Relaxed structures: Zn2SeTe

One point defect at a time was put into strained Zn2SeTe: Zn vacancy (next to 1 Se and 3 Te); Se interstitial. The perfect cell has 36 atoms. Its lattice was held, and the atoms relaxed.

Zn2SeTe (P3m1), under +3% of biaxial strain in the (0001) plane, relaxed in PBEsol (GPAW):
{"group": "P3m1", "cell": {"a": 4.25, "c": 6.67}, "sites": [["Se", "1c", "2/3", "1/3", 0.8793], ["Te", "1b", "1/3", "2/3", 0.3765], ["Zn", "1b", "1/3", "2/3", 0.9821], ["Zn", "1c", "2/3", "1/3", 0.5121]]}

A neutral Zn vacancy (next to 1 Se and 3 Te) in Zn2SeTe (P3m1), under +3% of biaxial strain in the (0001) plane, 36-atom cell, relaxed in PBEsol (GPAW):
{"group": "R3m", "cell": {"a": 12.751, "c": 20.011}, "sites": [["Se", "3a", 0, 0, 0.0631], ["Se", "3a", 0, 0, 0.4049], ["Se", "3a", 0, 0, 0.7375], ["Se", "18c", 0.0002, 0.3321, 0.0711], ["Te", "9b", 0.1034, 0.2068, 0.9048], ["Te", "9b", 0.1102, 0.5551, 0.2364], ["Te", "9b", 0.1111, 0.2222, 0.2367], ["Zn", "3a", 0, 0, 0.2827], ["Zn", "3a", 0, 0, 0.616], ["Zn", "9b", 0.1058, 0.2117, 0.1039], ["Zn", "9b", 0.1097, 0.5549, 0.1044], ["Zn", "9b", 0.11, 0.555, 0.4405], ["Zn", "18c", 0.0024, 0.3296, 0.9485]]}

A neutral Se interstitial in Zn2SeTe (P3m1), under +3% of biaxial strain in the (0001) plane, 36-atom cell, relaxed in PBEsol (GPAW):
37
Lattice="-6.3754 3.6809 -6.6702 0 7.3617 6.6702 6.3754 3.6809 -6.6702" pbc="T T T"
Te -2.059 6.14 -10.86
Te 0.039 9.76 -10.878
Se -0.776 11.821 -7.878
Se 4.295 4.883 -7.45
Se 0.077 4.952 -7.497
Se -4.098 5.078 -7.504
Se -2.2 8.52 -7.488
Se 2.126 8.64 -7.45
Zn -2.012 6.177 -6.774
Zn 2.182 6.167 -6.811
Zn -0.096 9.66 -6.797
Se 0.773 12.716 -6.207
Te 2.179 6.166 -4.171
Te 0.038 9.87 -4.189
Te 4.221 9.877 -4.208
Te 0.099 2.504 -4.142
Te -2.032 6.196 -4.142
Te -4.223 9.832 -4.102
Te -4.005 2.596 -4.006
Zn 4.266 4.895 -3.262
Zn -2.036 8.646 -3.267
Zn 2.122 8.609 -3.262
Zn 0.142 12.352 -3.314
Zn 0.068 4.947 -3.22
Zn -4.171 5.049 -3.207
Se -0.015 4.899 -0.778
Se -1.902 8.636 -0.834
Se 2.028 8.558 -0.818
Zn -3.666 10.153 -0.163
Zn 0.046 2.414 -0.131
Zn 2.085 6.111 -0.074
Zn -2.137 6.194 -0.131
Zn 4.067 9.811 -0.127
Zn 0.093 9.892 -0.103
Zn -0.025 4.894 3.184
Zn 2.219 8.637 3.403
Zn -1.963 8.586 3.464
